Relaxed structures: CaLiAs

In CaLiAs, every Li atom was replaced by Al or Ag. Each began in the structure of CaLiAs, and the atoms and the lattice relaxed within its symmetry.

CaLiAs (I4/mmm), relaxed in PBEsol (our DFT code):
{"group": "I4/mmm", "cell": {"a": 4.099, "c": 15.156}, "sites": [["As", "4e", 0, 0, 0.3769], ["Ca", "4e", 0, 0, 0.1733], ["Li", "4c", 0, 0.5, 0]]}

CaLiAs (I4/mmm), relaxed in optB86b-vdW (VASP):
{"group": "I4/mmm", "cell": {"a": 4.127, "c": 15.232}, "sites": [["As", "4e", 0, 0, 0.3765], ["Ca", "4e", 0, 0, 0.1736], ["Li", "4c", 0, 0.5, 0]]}

CaAlAs (I4/mmm), unstable to distortion according to a learned potential, relaxed in optB86b-vdW (VASP):
{"group": "I4/mmm", "cell": {"a": 4.182, "c": 14.73}, "sites": [["Al", "4c", 0, 0.5, 0], ["As", "4e", 0, 0, 0.3672], ["Ca", "4e", 0, 0, 0.1641]]}

CaAlAs (I4/mmm), unstable to distortion according to a learned potential, relaxed in r2SCAN (VASP):
{"group": "I4/mmm", "cell": {"a": 4.185, "c": 14.711}, "sites": [["Al", "4c", 0, 0.5, 0], ["As", "4e", 0, 0, 0.3693], ["Ca", "4e", 0, 0, 0.1641]]}

CaAlAs (I4/mmm), unstable to distortion according to a learned potential, relaxed in OFR2 (VASP):
{"group": "I4/mmm", "cell": {"a": 4.154, "c": 14.62}, "sites": [["Al", "4c", 0, 0.5, 0], ["As", "4e", 0, 0, 0.3685], ["Ca", "4e", 0, 0, 0.1648]]}

CaAlAs (I4/mmm), unstable to distortion according to a learned potential, relaxed in HSE06 (our DFT code):
{"group": "I4/mmm", "cell": {"a": 4.184, "c": 14.816}, "sites": [["Al", "4c", 0, 0.5, 0], ["As", "4e", 0, 0, 0.3689], ["Ca", "4e", 0, 0, 0.1647]]}

CaAgAs (I4/mmm), unstable to distortion according to a learned potential, relaxed in PBEsol (our DFT code):
{"group": "I4/mmm", "cell": {"a": 4.147, "c": 14.858}, "sites": [["Ag", "4c", 0, 0.5, 0], ["As", "4e", 0, 0, 0.3726], ["Ca", "4e", 0, 0, 0.1666]]}

CaAgAs (I4/mmm), unstable to distortion according to a learned potential, relaxed in optB86b-vdW (VASP):
{"group": "I4/mmm", "cell": {"a": 4.179, "c": 14.997}, "sites": [["Ag", "4c", 0, 0.5, 0], ["As", "4e", 0, 0, 0.3702], ["Ca", "4e", 0, 0, 0.1663]]}

CaAgAs (I4/mmm), unstable to distortion according to a learned potential, relaxed in r2SCAN (VASP):
{"group": "I4/mmm", "cell": {"a": 4.198, "c": 15.12}, "sites": [["Ag", "4c", 0, 0.5, 0], ["As", "4e", 0, 0, 0.3707], ["Ca", "4e", 0, 0, 0.1668]]}

CaAgAs (I4/mmm), unstable to distortion according to a learned potential, relaxed in OFR2 (VASP):
{"group": "I4/mmm", "cell": {"a": 4.153, "c": 14.946}, "sites": [["Ag", "4c", 0, 0.5, 0], ["As", "4e", 0, 0, 0.3713], ["Ca", "4e", 0, 0, 0.1672]]}

CaAgAs (I4/mmm), unstable to distortion according to a learned potential, relaxed in HSE06 (our DFT code):
{"group": "I4/mmm", "cell": {"a": 4.217, "c": 15.181}, "sites": [["Ag", "4c", 0, 0.5, 0], ["As", "4e", 0, 0, 0.3716], ["Ca", "4e", 0, 0, 0.1676]]}

CaAgAs (I4/mmm), held on the lattice of CaLiAs, relaxed in PBEsol (our DFT code):
{"group": "I4/mmm", "cell": {"a": 4.099, "c": 15.156}, "sites": [["Ag", "4c", 0, 0.5, 0], ["As", "4e", 0, 0, 0.3729], ["Ca", "4e", 0, 0, 0.1669]]}

CaAgAs (I4/mmm), held on the lattice of CaLiAs, relaxed in optB86b-vdW (VASP):
{"group": "I4/mmm", "cell": {"a": 4.127, "c": 15.233}, "sites": [["Ag", "4c", 0, 0.5, 0], ["As", "4e", 0, 0, 0.3703], ["Ca", "4e", 0, 0, 0.1669]]}

CaAgAs (I4/mmm), held on the lattice of CaLiAs, relaxed in r2SCAN (VASP):
{"group": "I4/mmm", "cell": {"a": 4.143, "c": 15.321}, "sites": [["Ag", "4c", 0, 0.5, 0], ["As", "4e", 0, 0, 0.3708], ["Ca", "4e", 0, 0, 0.1674]]}

CaAgAs (I4/mmm), held on the lattice of CaLiAs, relaxed in OFR2 (VASP):
{"group": "I4/mmm", "cell": {"a": 4.109, "c": 15.103}, "sites": [["Ag", "4c", 0, 0.5, 0], ["As", "4e", 0, 0, 0.3712], ["Ca", "4e", 0, 0, 0.1677]]}

CaAgAs (I4/mmm), held on the lattice of CaLiAs, relaxed in HSE06 (our DFT code):
{"group": "I4/mmm", "cell": {"a": 4.145, "c": 15.307}, "sites": [["Ag", "4c", 0, 0.5, 0], ["As", "4e", 0, 0, 0.3715], ["Ca", "4e", 0, 0, 0.1682]]}
